YAu4Al8 (I4/mmm)

YAu4Al8 was modelled from YCu4Al8 (I4/mmm) by replacing Cu by Au.

The geometry is from PBE (Quantum ESPRESSO, 45 Ry cutoff) under symmetry constraints. Values from the machine-learned potential PET-OMat-S follow a separate relaxation.

Computing times, on virtual CPUs of a shared server
Method | k-points | One run
PBE (Quantum ESPRESSO) | 7×7×7 | 1.7 min on 8 CPUs
revTPSS (VASP) | 7×7×7 | not given
PET-OMat-S | n/a | under 1 s on 1 CPU
One run is the wall time to compute the 13-atom cell from scratch, at fixed geometry with those k-points, plus any analysis of its bands, orbitals and charges, which differs between methods.

The density of states is a broadened average over interpolated bands, and can be 20% or more from the value at the Fermi level itself.

The crystal is tetragonal, I4/mmm (No. 139), with a = 8.937 Å, c = 5.792 Å. Its sites are Al 8i (0, 0.351, 0), 8j (0, 0.217, 1/2); Au 8f (1/4, 1/4, 1/4); Y 2a (0, 0, 0).

Property | PBE | PET-OMat-S
Formation energy (eV/atom) | −0.339 | −0.368
Volume per atom (Å³) | 17.79 | 17.87
Bulk modulus (GPa) | n/a | 97
Density of states within 0.4 eV of E_F (states/eV per atom) | 0.35 | n/a

It has no band gap in PBE.

At 0 K, PET-OMat-S finds it unstable, with imaginary vibration at the zone centre (down to 29i cm⁻¹).